Tetragonal LaY4 from first principles

The starting structure is a calculated one from the Alexandria database (agm003193663).

The geometry is from r2SCAN (500 eV cutoff) under symmetry constraints. Values from PBEsol follow a separate relaxation.

Computing times, on virtual CPUs of a shared AMD EPYC server
Method | k-points | One run
r2SCAN | 8×8×8 | 56 s on 1 CPU
PBEsol | 8×8×8 | 29 s on 1 CPU
r2SCAN+SOC | 8×8×8 | 52 s on 2 CPUs
HSE06 | 7×7×7 | 38 s on 6 CPUs
One run is the wall time to compute the 5-atom cell from scratch, at fixed geometry with those k-points, plus any analysis of its bands, orbitals and charges, which differs between methods.

The plasma energy is the unscreened one, from the bands' slopes on the Fermi surface, which was sampled on a fine grid of its own, and not on the k-mesh. It is not the plasmon's energy, which is shifted by transitions between bands. Among metals that have been measured, Drude fits to optical data mostly come within 10% of such values for simple and noble metals. They are up to about 40% lower for transition metals and their compounds, and lower still for strongly correlated ones. The mean over directions is a root mean square. The resistivity is only the part that phonons cause in a perfect, ordered crystal, by the Boltzmann equation with harmonic phonons and no thermal expansion. In tests, half of 74 compounds measured 1.1 to 2 times r2SCAN's value, or 1.2 to 2.1 times PBEsol's, in part from their defects. A quarter measured more, carbides often several times as much, and a few about a third less than was computed. With a mean free path under about 3 nm a real metal's resistivity begins to saturate. That is left out, and may be why PBEsol puts titanium's and vanadium's about 25% high. Vanadium's is 60% high in r2SCAN, which makes its coupling too strong. The mean over directions is the inverse of the mean conductivity, and is near a polycrystal's value.

The crystal is tetragonal (I4/m). Its primitive cell in POSCAR format:
LaY4
1.0
-4.062 4.062 2.5846
4.062 -4.062 2.5846
4.062 4.062 -2.5846
Y La
4 1
Direct
0.1997 0.4015 0.6012
0.8003 0.5985 0.3988
0.5985 0.1997 0.7982
0.4015 0.8003 0.2018
0 0 0

Property | Method and value
Formation energy (eV/atom) | r2SCAN gives 0.047, PBEsol gives 0.030
Volume per atom (Å³) | r2SCAN gives 34.12, PBEsol gives 31.70
Resistivity from phonons at 300 K (mean over directions), in μΩ cm | PBEsol gives 81
Drude plasma energy (mean over directions), in eV | r2SCAN gives 2.87, PBEsol gives 3.27

It has no band gap in r2SCAN, and the states at the Fermi level are mainly Y d. It has none in HSE06 either.

A sample of this composition has been made, with a cell that fits P63/mmc (Semenok et al., 2020).

At 0 K, r2SCAN finds no imaginary vibration in a supercell of 40 atoms. In r2SCAN it is unstable against its elements.